Relaxed structures: PbSe2

In PbSe2, every Pb atom was replaced by Ti, Ge or Sn. Each began in the structure of PbSe2, and the atoms and the lattice relaxed within its symmetry.

PbSe2 (Pbcn), unstable to distortion according to a learned potential, relaxed in r2SCAN (VASP):
{"group": "Pbcn", "cell": {"a": 5.352, "b": 8.456, "c": 8.271}, "sites": [["Pb", "4c", 0, 0.1949, 0.75], ["Se", "8d", 0.2115, 0.4631, 0.5276]]}

PbSe2 (Pbcn), unstable to distortion according to a learned potential, relaxed in PBEsol (VASP):
{"group": "Pbcn", "cell": {"a": 5.219, "b": 8.345, "c": 8.179}, "sites": [["Pb", "4c", 0, 0.2032, 0.75], ["Se", "8d", 0.2228, 0.4663, 0.527]]}

PbSe2 (Pbcn), unstable to distortion according to a learned potential, relaxed in rSCAN (VASP):
{"group": "Pbcn", "cell": {"a": 5.344, "b": 8.467, "c": 8.277}, "sites": [["Pb", "4c", 0, 0.1944, 0.75], ["Se", "8d", 0.2117, 0.4629, 0.5279]]}

TiSe2 (Pbcn), relaxed in r2SCAN (VASP):
{"group": "Pbcn", "cell": {"a": 5.727, "b": 7.38, "c": 6.28}, "sites": [["Se", "8d", 0.2476, 0.3766, 0.5735], ["Ti", "4c", 0, 0.1025, 0.75]]}

TiSe2 (Pbcn), relaxed in PBEsol (VASP):
{"group": "Pbcn", "cell": {"a": 5.607, "b": 7.295, "c": 6.155}, "sites": [["Se", "8d", 0.2365, 0.3774, 0.5725], ["Ti", "4c", 0, 0.1021, 0.75]]}

TiSe2 (Pbcn), relaxed in rSCAN (VASP):
{"group": "Pbcn", "cell": {"a": 5.722, "b": 7.38, "c": 6.267}, "sites": [["Se", "8d", 0.2476, 0.3764, 0.5732], ["Ti", "4c", 0, 0.1012, 0.75]]}

GeSe2 (Pbcn), unstable to distortion according to a learned potential, relaxed in r2SCAN (VASP):
{"group": "Pbcn", "cell": {"a": 5.774, "b": 6.946, "c": 7.336}, "sites": [["Ge", "4c", 0, 0.1113, 0.75], ["Se", "8d", 0.1545, 0.3876, 0.5233]]}

GeSe2 (Pbcn), unstable to distortion according to a learned potential, relaxed in rSCAN (VASP):
{"group": "Pbcn", "cell": {"a": 5.754, "b": 6.977, "c": 7.357}, "sites": [["Ge", "4c", 0, 0.1134, 0.75], ["Se", "8d", 0.1548, 0.3879, 0.5236]]}

SnSe2 (Pbcn), unstable to distortion according to a learned potential, relaxed in r2SCAN (VASP):
{"group": "Pbcn", "cell": {"a": 5.285, "b": 8.371, "c": 8.082}, "sites": [["Se", "8d", 0.2167, 0.4628, 0.5286], ["Sn", "4c", 0, 0.1837, 0.75]]}

SnSe2 (Pbcn), unstable to distortion according to a learned potential, relaxed in PBEsol (VASP):
{"group": "Pbcn", "cell": {"a": 5.212, "b": 8.121, "c": 7.963}, "sites": [["Se", "8d", 0.2284, 0.4666, 0.5272], ["Sn", "4c", 0, 0.2, 0.75]]}

SnSe2 (Pbcn), unstable to distortion according to a learned potential, relaxed in rSCAN (VASP):
{"group": "Pbcn", "cell": {"a": 5.272, "b": 8.393, "c": 8.084}, "sites": [["Se", "8d", 0.2173, 0.4629, 0.5289], ["Sn", "4c", 0, 0.1838, 0.75]]}

TiSe2 (Pbcn), held on the lattice of PbSe2, relaxed in r2SCAN (VASP):
{"group": "Pbcn", "cell": {"a": 5.317, "b": 8.46, "c": 8.281}, "sites": [["Se", "8d", 0.2166, 0.1193, 0.0691], ["Ti", "4c", 0, 0.0529, 0.75]]}

TiSe2 (Pbcn), held on the lattice of PbSe2, relaxed in PBEsol (VASP):
{"group": "Pbcn", "cell": {"a": 5.156, "b": 8.338, "c": 8.205}, "sites": [["Se", "8d", 0.2154, 0.1225, 0.0677], ["Ti", "4c", 0, 0.0595, 0.75]]}

TiSe2 (Pbcn), held on the lattice of PbSe2, relaxed in rSCAN (VASP):
{"group": "Pbcn", "cell": {"a": 5.311, "b": 8.469, "c": 8.286}, "sites": [["Se", "8d", 0.2161, 0.1195, 0.0682], ["Ti", "4c", 0, 0.0522, 0.75]]}
